Cs2MnV4O13 (I4mm)

The starting structure is that of Cs2V5O13 (I4mm), with the V on one of its sites replaced by Mn.

VASP relaxed the atoms and the lattice in PBE+U, with PBE PAW potentials (O, V_pv, Mn_pv, Cs_sv), a 520 eV cutoff, Gaussian smearing of 0.05 eV, U = 3.25 eV on V d, U = 3.9 eV on Mn d and 4×4×4 k-points along the computed cell's own vectors. r2SCAN was run once at that geometry, with no U, from the same starting spins. The spins are collinear and spin–orbit coupling is left out, so no moment has an orbital part. An atom's moment is the part within a sphere round it, so the atoms' moments needn't add up to the cell's. In a test, such moments on V to Ni lay typically 0.2 to 0.4 μB from measured ordered moments.

Computing times, on virtual CPUs of a shared server
Method | k-points | Work | Runs | Total CPU time
PBE+U (VASP) | 4×4×4 | 1 cell of 20 atoms, relaxed | 3 | 57 min
r2SCAN (VASP) | 4×4×4 | 1 cell of 20 atoms, fixed geometry | 1 | 59 min
A total includes any relaxation, mostly from another method's geometry, and further runs for band edges, spin states, other properties or references, whose cells and meshes can differ.

The PBE+U formation energy is against the pure elements, each relaxed by the same method but with no U on V or Mn. It includes the fitted corrections of Wang et al. (2021) that the Materials Project uses: −0.687 eV for each O, −1.700 eV for each V and −1.668 eV for each Mn. In a test on known compounds, such values lay typically 0.05 eV per atom from measured enthalpies, and over 0.18 in one case of ten. It doesn't show whether the crystal is stable against other compounds.

The crystal is tetragonal (I4mm). Its 20-atom cell in POSCAR format:
Cs2MnV4O13
1.0
-3.9674 3.9674 6.222
3.9674 -3.9674 6.222
3.9674 3.9674 -6.222
O V Mn Cs
13 4 1 2
Direct
0.7136 0.9793 0.7343
0.245 0.9793 0.2657
0.9793 0.245 0.2657
0.8318 0.8318 0.4307
0.2273 0.5675 0
0.5675 0.5675 0.3402
0.4011 0.4011 0.5693
0.4011 0.8318 0
0.2273 0.2273 0.6598
0.5675 0.2273 0
0.8318 0.4011 0
0.9793 0.7136 0.7343
0.2403 0.2403 0
0.7746 0.22 0
0.7746 0.7746 0.5546
0.22 0.7746 0
0.22 0.22 0.4454
0.375 0.375 0
0.2464 0.7464 0.5
0.7464 0.2464 0.5

Spin moments in μB, in the same order of atoms:
PBE+U: 0.00 0.00 0.00 −0.01 −0.02 −0.02 −0.01 −0.01 −0.02 −0.02 −0.01 0.00 0.17 0.02 0.02 0.02 0.02 2.72 0.00 0.00
r2SCAN: 0.00 0.00 0.00 0.00 −0.01 −0.01 0.00 0.00 −0.01 −0.01 0.00 0.00 0.32 0.02 0.02 0.02 0.02 2.45 0.00 0.00

Property | Method and value
Net spin moment of the 20-atom cell | PBE+U gives 3.00 μB, r2SCAN gives 2.99 μB
Formation energy | PBE+U gives −2.248 eV/atom
Volume | PBE+U gives 19.59 Å³ per atom

In PBE+U the state given has parallel spins, and a gap at the computed k-points. Its spins started with sizes of 3 μB on V and 5 μB on Mn. The crystal was relaxed from a start with parallel spins. No other order was tried, so the true one is left open. The relaxation kept the symmetry of the atoms and their starting spins. Any distortions of under 0.02 Å were then averaged out.